Relaxed structures: VNi2

In VNi2, every Ni atom was replaced by Fe, Co, Cu or Ru. Each began in the structure of VNi2, and the atoms and the lattice relaxed within its symmetry.

VNi2 (Immm), relaxed in vdW-DF3-opt1 (Quantum ESPRESSO):
{"group": "Immm", "cell": {"a": 2.498, "b": 3.524, "c": 7.507}, "sites": [["Ni", "4i", 0, 0, 0.3321], ["V", "2a", 0, 0, 0]]}

VFe2 (started in Immm), spin-polarized, relaxed in PBEsol (our DFT code) (doubtful):
{"group": "I4/mmm", "cell": {"a": 2.877, "c": 8.273}, "sites": [["Fe", "4e", 0, 0, 0.3345], ["V", "2a", 0, 0, 0]]}

VCo2 (Immm), spin-polarized, relaxed in r2SCAN (our DFT code) (doubtful):
{"group": "Immm", "cell": {"a": 2.497, "b": 3.631, "c": 7.567}, "sites": [["Co", "4i", 0, 0, 0.3293], ["V", "2a", 0, 0, 0]]}

VCu2 (Immm), relaxed in HISS (our DFT code):
{"group": "Immm", "cell": {"a": 2.432, "b": 3.932, "c": 7.539}, "sites": [["Cu", "4i", 0, 0, 0.3315], ["V", "2a", 0, 0, 0]]}

VRu2 (Immm), relaxed in PBEsol (our DFT code):
{"group": "Immm", "cell": {"a": 2.682, "b": 3.697, "c": 8.048}, "sites": [["Ru", "4i", 0, 0, 0.3349], ["V", "2a", 0, 0, 0]]}

VRu2 (Immm), relaxed in vdW-DF3-opt1 (Quantum ESPRESSO):
{"group": "Immm", "cell": {"a": 2.694, "b": 3.699, "c": 8.088}, "sites": [["Ru", "4i", 0, 0, 0.3357], ["V", "2a", 0, 0, 0]]}

VRu2 (Immm), relaxed in WC (SIESTA):
{"group": "Immm", "cell": {"a": 2.694, "b": 3.703, "c": 8.084}, "sites": [["Ru", "4i", 0, 0, 0.3353], ["V", "2a", 0, 0, 0]]}

VRu2 (Immm), held on the lattice of VNi2, relaxed in r2SCAN (our DFT code):
{"group": "Immm", "cell": {"a": 2.5, "b": 3.536, "c": 7.534}, "sites": [["Ru", "4i", 0, 0, 0.3352], ["V", "2a", 0, 0, 0]]}

VRu2 (Immm), held on the lattice of VNi2, relaxed in PBEsol (our DFT code):
{"group": "Immm", "cell": {"a": 2.494, "b": 3.523, "c": 7.505}, "sites": [["Ru", "4i", 0, 0, 0.3352], ["V", "2a", 0, 0, 0]]}

VRu2 (Immm), held on the lattice of VNi2, relaxed in HISS (our DFT code):
{"group": "Immm", "cell": {"a": 2.454, "b": 3.547, "c": 7.471}, "sites": [["Ru", "4i", 0, 0, 0.3348], ["V", "2a", 0, 0, 0]]}

VRu2 (Immm), held on the lattice of VNi2, relaxed in HSE06 (our DFT code):
{"group": "Immm", "cell": {"a": 2.473, "b": 3.555, "c": 7.508}, "sites": [["Ru", "4i", 0, 0, 0.3349], ["V", "2a", 0, 0, 0]]}
